Crystal record: LaSn2 (Fd-3m)

LaSn2 was derived from LaIn2 (Fd-3m) by replacing In by Sn.

The geometry is from r2SCAN (our DFT code, 500 eV cutoff) under symmetry constraints. Values from the hybrid HSE06 (our DFT code) follow a separate relaxation.

Computing times, on virtual CPUs of a shared AMD EPYC server
Method | k-points | One run
r2SCAN (our DFT code) | 8×8×8 | 38 s on 1 CPU
r2SCAN+SOC (our DFT code) | 8×8×8 | 72 s on 1 CPU
HSE06 (our DFT code) | 7×7×7 | 46 s on 8 CPUs
One run is the wall time to compute the 6-atom cell from scratch, at fixed geometry with those k-points, plus any analysis of its bands, orbitals and charges, which differs between methods.

A machine-learned potential finds that this structure, once disturbed, distorts and gains at least 8 meV per atom. The plasma energy is the unscreened one, from the bands' slopes on the Fermi surface, which was sampled on a fine grid of its own, and not on the k-mesh. It is not the plasmon's energy, which is shifted by transitions between bands. Among metals that have been measured, Drude fits to optical data mostly come within 10% of such values for simple and noble metals. They are up to about 40% lower for transition metals and their compounds, and lower still for strongly correlated ones. The product ρλ of resistivity and mean free path follows from the Fermi surface alone, which was sampled on a fine grid of its own, and not on the k-mesh. It assumes one mean free path λ for all electrons, and gives neither ρ nor λ by itself. The smaller it is, the less resistivity a thin film's or wire's surfaces add. As a guide to real films it is rough: among metals that have been measured, fits to resistivity against thickness match it for some, and are larger for most, at times tenfold. HSE06 tends to make a metal's bands too wide and its moments too large, so a GGA is often nearer to measurement.

The crystal is cubic (Fd-3m). Its primitive cell in POSCAR format:
LaSn2
1.0
0 4.4156 4.4156
4.4156 0 4.4156
4.4156 4.4156 0
Sn La
4 2
Direct
0.125 0.125 0.125
0.625 0.125 0.125
0.125 0.125 0.625
0.125 0.625 0.125
0.75 0.75 0.75
0.5 0.5 0.5

Formation energy (eV/atom): r2SCAN gives −0.481, HSE06 gives −0.487
Volume per atom (Å³): r2SCAN gives 28.70, HSE06 gives 28.55
Drude plasma energy (mean over directions), in eV: r2SCAN gives 4.93
Resistivity times mean free path, ρλ (mean over directions), in 10⁻¹⁶ Ω m²: r2SCAN gives 13.4

It has no band gap in r2SCAN, and the states at the Fermi level are mainly La d and Sn p. It has none in HSE06 either.

At 0 K, local-orbital optB88-vdW in the program SIESTA finds a vibration that is very soft or unstable.